Relaxed structures: YGa2Sb

In YGa2Sb, one Sb atom in 8 was replaced by Ge or Sn. All runs used one cell of 32 atoms, in which the atoms and the lattice relaxed.

Ge substituting for Sb in YGa2Sb (P4/mmm), 1 in 8, relaxed in r2SCAN:
{"group": "I4/mmm", "cell": {"a": 8.954, "c": 17.289}, "sites": [["Ga", "16n", 0, 0.2356, 0.3761], ["Ga", "16n", 0, 0.255, 0.1237], ["Ge", "2b", 0, 0, 0.5], ["Sb", "2a", 0, 0, 0], ["Sb", "4c", 0, 0.5, 0], ["Sb", "4d", 0, 0.5, 0.25], ["Sb", "4e", 0, 0, 0.2461], ["Y", "8f", 0.25, 0.25, 0.25], ["Y", "8h", 0.2445, 0.2445, 0.5]]}

Ge substituting for Sb in YGa2Sb (P4/mmm), 1 in 8, relaxed in PBEsol:
{"group": "I4/mmm", "cell": {"a": 8.856, "c": 17.104}, "sites": [["Ga", "16n", 0, 0.2377, 0.376], ["Ga", "16n", 0, 0.2543, 0.1237], ["Ge", "2b", 0, 0, 0.5], ["Sb", "2a", 0, 0, 0], ["Sb", "4c", 0, 0.5, 0], ["Sb", "4d", 0, 0.5, 0.25], ["Sb", "4e", 0, 0, 0.2457], ["Y", "8f", 0.25, 0.25, 0.25], ["Y", "8h", 0.2445, 0.2445, 0.5]]}

Ge substituting for Sb in YGa2Sb (P4/mmm), 1 in 8, relaxed in HSE06:
{"group": "I4/mmm", "cell": {"a": 8.947, "c": 17.355}, "sites": [["Ga", "16n", 0, 0.2376, 0.3762], ["Ga", "16n", 0, 0.2544, 0.1238], ["Ge", "2b", 0, 0, 0.5], ["Sb", "2a", 0, 0, 0], ["Sb", "4c", 0, 0.5, 0], ["Sb", "4d", 0, 0.5, 0.25], ["Sb", "4e", 0, 0, 0.2466], ["Y", "8f", 0.25, 0.25, 0.25], ["Y", "8h", 0.2448, 0.2448, 0.5]]}

Sn substituting for Sb in YGa2Sb (P4/mmm), 1 in 8, relaxed in r2SCAN:
{"group": "I4/mmm", "cell": {"a": 9.012, "c": 17.256}, "sites": [["Ga", "16n", 0, 0.2442, 0.3765], ["Ga", "16n", 0, 0.2536, 0.1255], ["Sb", "2a", 0, 0, 0], ["Sb", "4c", 0, 0.5, 0], ["Sb", "4d", 0, 0.5, 0.25], ["Sb", "4e", 0, 0, 0.2507], ["Sn", "2b", 0, 0, 0.5], ["Y", "8f", 0.25, 0.25, 0.25], ["Y", "8h", 0.2482, 0.2482, 0]]}

Sn substituting for Sb in YGa2Sb (P4/mmm), 1 in 8, relaxed in PBEsol:
{"group": "I4/mmm", "cell": {"a": 8.912, "c": 17.079}, "sites": [["Ga", "16n", 0, 0.2459, 0.3763], ["Ga", "16n", 0, 0.2523, 0.1255], ["Sb", "2a", 0, 0, 0], ["Sb", "4c", 0, 0.5, 0], ["Sb", "4d", 0, 0.5, 0.25], ["Sb", "4e", 0, 0, 0.2504], ["Sn", "2b", 0, 0, 0.5], ["Y", "8f", 0.25, 0.25, 0.25], ["Y", "8h", 0.2483, 0.2483, 0]]}

Sn substituting for Sb in YGa2Sb (P4/mmm), 1 in 8, relaxed in HSE06:
{"group": "I4/mmm", "cell": {"a": 9.007, "c": 17.317}, "sites": [["Ga", "16n", 0, 0.2453, 0.3764], ["Ga", "16n", 0, 0.2531, 0.1255], ["Sb", "2a", 0, 0, 0], ["Sb", "4c", 0, 0.5, 0], ["Sb", "4d", 0, 0.5, 0.25], ["Sb", "4e", 0, 0, 0.251], ["Sn", "2b", 0, 0, 0.5], ["Y", "8f", 0.25, 0.25, 0.25], ["Y", "8h", 0.2481, 0.2481, 0]]}
